Monoclinic Al4As2NSb from first principles

Al4As2NSb was built from In4As3Sb (Pmm2; itself made from InAs by substitution) by replacing 33.3% of the As by N in an ordered pattern, then replacing In by Al.

We optimised the atoms and lattice with plane-wave PBE in VASP, keeping the symmetry. For comparison we relaxed it with the machine-learned potential PET-OMat-S.

Computing times, on virtual CPUs of a shared server
Method | k-points | One run
PBE (VASP) | 10×5×7 | 3.9 min on 1 CPU
LAK (VASP) | 10×5×7 | 3.7 min on 4 CPUs
PET-OMat-S | n/a | under 1 s on 1 CPU
One run is the wall time to compute the 8-atom cell from scratch, at fixed geometry with those k-points, plus any analysis of its bands, orbitals and charges, which differs between methods.

The density of states is a broadened average over interpolated bands, and can be 20% or more from the value at the Fermi level itself.

data_Al4As2NSb
_symmetry_space_group_name_H-M 'Pm'
_symmetry_Int_Tables_number 6
_cell_length_a 5.434
_cell_length_b 3.844
_cell_length_c 7.941
_cell_angle_alpha 90
_cell_angle_beta 90.26
_cell_angle_gamma 90
loop_
_atom_site_label
_atom_site_fract_x
_atom_site_fract_y
_atom_site_fract_z
N1 0.994 0 0.236
As1 0.9901 0 0.7542
As2 0.4984 0.5 0.0298
Al1 0.159 0.5 0.2362
Al2 0.8231 0 0.4491
Al3 0.2664 0.5 0.7704
Al4 0.776 0 0.0422
Sb1 0.4929 0.5 0.4821

Property | Method and value
Formation energy (eV/atom) | PBE gives −0.374, PET-OMat-S gives −0.389
Volume per atom (Å³) | PBE gives 20.74, PET-OMat-S gives 20.77
Bulk modulus (GPa) | PET-OMat-S gives 70
Density of states at E_F (states/eV per atom) | PBE gives 0.11

It has no band gap in PBE.

At 0 K, PET-OMat-S finds no imaginary vibration in a supercell of 32 atoms.